Relaxed structures: Mg2SiO4

A uniaxial stress strained Mg2SiO4 along [100]. Positive strain is tensile. The atoms and the rest of the lattice relaxed, so that the only stress is the imposed one.

Mg2SiO4 (Pnma), relaxed in PBE (VASP):
{"group": "Pnma", "cell": {"a": 10.305, "b": 6.037, "c": 4.797}, "sites": [["Mg", "4a", 0, 0, 0], ["Mg", "4c", 0.2228, 0.25, 0.5083], ["O", "4c", 0.0534, 0.25, 0.2775], ["O", "4c", 0.0916, 0.75, 0.2335], ["O", "8d", 0.1629, 0.5326, 0.7233], ["Si", "4c", 0.0936, 0.75, 0.5739]]}

Mg2SiO4 (Pnma), -0.75% uniaxial strain along [100], relaxed in r2SCAN (VASP):
{"group": "Pnma", "cell": {"a": 10.086, "b": 5.973, "c": 4.753}, "sites": [["Mg", "4a", 0, 0, 0], ["Mg", "4c", 0.2235, 0.25, 0.5099], ["O", "4c", 0.0546, 0.25, 0.2769], ["O", "4c", 0.0913, 0.75, 0.2337], ["O", "8d", 0.1635, 0.5323, 0.724], ["Si", "4c", 0.0939, 0.75, 0.5739]]}

Mg2SiO4 (Pnma), -0.75% uniaxial strain along [100], relaxed in PBE (VASP):
{"group": "Pnma", "cell": {"a": 10.228, "b": 6.049, "c": 4.802}, "sites": [["Mg", "4a", 0, 0, 0], ["Mg", "4c", 0.2229, 0.25, 0.5094], ["O", "4c", 0.0542, 0.25, 0.2767], ["O", "4c", 0.0915, 0.75, 0.234], ["O", "8d", 0.1632, 0.5329, 0.7233], ["Si", "4c", 0.0937, 0.75, 0.5741]]}

Mg2SiO4 (Pnma), +0.75% uniaxial strain along [100], relaxed in r2SCAN (VASP):
{"group": "Pnma", "cell": {"a": 10.238, "b": 5.95, "c": 4.742}, "sites": [["Mg", "4a", 0, 0, 0], ["Mg", "4c", 0.2233, 0.25, 0.5077], ["O", "4c", 0.0531, 0.25, 0.2786], ["O", "4c", 0.0917, 0.75, 0.2326], ["O", "8d", 0.1629, 0.5317, 0.7239], ["Si", "4c", 0.0938, 0.75, 0.5736]]}

Mg2SiO4 (Pnma), +0.75% uniaxial strain along [100], relaxed in PBE (VASP):
{"group": "Pnma", "cell": {"a": 10.383, "b": 6.025, "c": 4.792}, "sites": [["Mg", "4a", 0, 0, 0], ["Mg", "4c", 0.2227, 0.25, 0.5071], ["O", "4c", 0.0526, 0.25, 0.2783], ["O", "4c", 0.0918, 0.75, 0.233], ["O", "8d", 0.1627, 0.5324, 0.7232], ["Si", "4c", 0.0936, 0.75, 0.5737]]}

Mg2SiO4 (Pnma), +1.5% uniaxial strain along [100], relaxed in r2SCAN (VASP):
{"group": "Pnma", "cell": {"a": 10.314, "b": 5.939, "c": 4.737}, "sites": [["Mg", "4a", 0, 0, 0], ["Mg", "4c", 0.2231, 0.25, 0.5066], ["O", "4c", 0.0523, 0.25, 0.2793], ["O", "4c", 0.0918, 0.75, 0.2321], ["O", "8d", 0.1626, 0.5315, 0.7239], ["Si", "4c", 0.0938, 0.75, 0.5734]]}

Mg2SiO4 (Pnma), +1.5% uniaxial strain along [100], relaxed in PBE (VASP):
{"group": "Pnma", "cell": {"a": 10.46, "b": 6.013, "c": 4.786}, "sites": [["Mg", "4a", 0, 0, 0], ["Mg", "4c", 0.2225, 0.25, 0.5061], ["O", "4c", 0.0518, 0.25, 0.2789], ["O", "4c", 0.0919, 0.75, 0.2325], ["O", "8d", 0.1625, 0.5321, 0.7231], ["Si", "4c", 0.0936, 0.75, 0.5736]]}

Mg2SiO4 (Pnma), +1.5% uniaxial strain along [100], other dimensions held, relaxed in r2SCAN (VASP):
{"group": "Pnma", "cell": {"a": 10.314, "b": 5.962, "c": 4.748}, "sites": [["Mg", "4a", 0, 0, 0], ["Mg", "4c", 0.223, 0.25, 0.507], ["O", "4c", 0.0524, 0.25, 0.279], ["O", "4c", 0.0917, 0.75, 0.2327], ["O", "8d", 0.1625, 0.532, 0.7235], ["Si", "4c", 0.0937, 0.75, 0.5736]]}

Mg2SiO4 (Pnma), +1.5% uniaxial strain along [100], other dimensions held, relaxed in PBE (VASP):
{"group": "Pnma", "cell": {"a": 10.46, "b": 6.037, "c": 4.797}, "sites": [["Mg", "4a", 0, 0, 0], ["Mg", "4c", 0.2224, 0.25, 0.5063], ["O", "4c", 0.0519, 0.25, 0.2786], ["O", "4c", 0.0917, 0.75, 0.233], ["O", "8d", 0.1624, 0.5326, 0.7227], ["Si", "4c", 0.0936, 0.75, 0.5737]]}
